Trigonal LiYbTe2 from first principles

LiYbTe2 was modelled from LiYbS2 (R-3m) by replacing S by Te.

PBEsol: plane-wave DFT (VASP), gave the structure
HSE06: hybrid DFT (VASP), relaxed for itself
r2SCAN: meta-GGA DFT (VASP), relaxed for itself

Computing times, on virtual CPUs of a shared Intel Xeon server
Method | k-points | One run
PBEsol (VASP) | 8×8×8 | 51 s on 1 CPU
r2SCAN (VASP) | 8×8×8 | 1.8 min on 1 CPU
HSE06 (VASP) | 4×4×4 | 2.6 min on 6 CPUs
HSEsol (VASP) | 4×4×4 | 3.8 min on 4 CPUs
One run is the wall time to compute the 4-atom cell from scratch, at fixed geometry with those k-points, plus any analysis of its bands, orbitals and charges, which differs between methods. Semilocal runs correct the energies, forces and stresses of HSE06 (VASP) and HSEsol (VASP) for a coarse k-mesh, and a single run's time leaves them out.

Spin-orbit coupling is left out of the properties listed below, though the crystal holds Te. PBEsol: The 4f electrons are frozen in the core as in Yb3+, so there are no 4f levels or moments. HSE06: The 4f electrons are frozen in the core as in Yb3+, so there are no 4f levels or moments. r2SCAN: The 4f electrons are frozen in the core as in Yb3+, so there are no 4f levels or moments. The HSE06 k-mesh is coarse, which can put its gap about 0.05 eV off.

data_LiYbTe2
_symmetry_space_group_name_H-M 'R-3m'
_symmetry_Int_Tables_number 166
_cell_length_a 4.222
_cell_length_b 4.222
_cell_length_c 20.765
_cell_angle_alpha 90
_cell_angle_beta 90
_cell_angle_gamma 120
loop_
_atom_site_label
_atom_site_fract_x
_atom_site_fract_y
_atom_site_fract_z
Li1 0 0 0
Te1 0 0 0.2512
Yb1 0 0 0.5

Method | Band gap (eV) | Formation energy (eV/atom) | Volume per atom (Å³) | Mean static permittivity
PBEsol | 0.82 | −1.270 | 26.72 | 19.9
HSE06 | 1.65 | n/a | 27.60 | n/a
r2SCAN | 1.42 | −1.513 | 27.91 | n/a

In PBEsol the valence edge is mainly Te p; the conduction edge is mainly Yb d. In ABINIT, PBEsol gives a band gap of 0.00 eV. All-electron PBEsol in the program FLEUR disagrees on the band gap, giving 0.00 eV. Local-orbital WC in the program PySCF disagrees on the band gap, giving 0.00 eV. The machine-learned potential MACE-MPA-0 has no result, as it relaxes the parent to another structure.

At 0 K, PBEsol finds no imaginary vibration at the zone centre, though BEEF-vdW in the program VASP finds it unstable, with imaginary vibration at the zone centre (down to 203i cm⁻¹).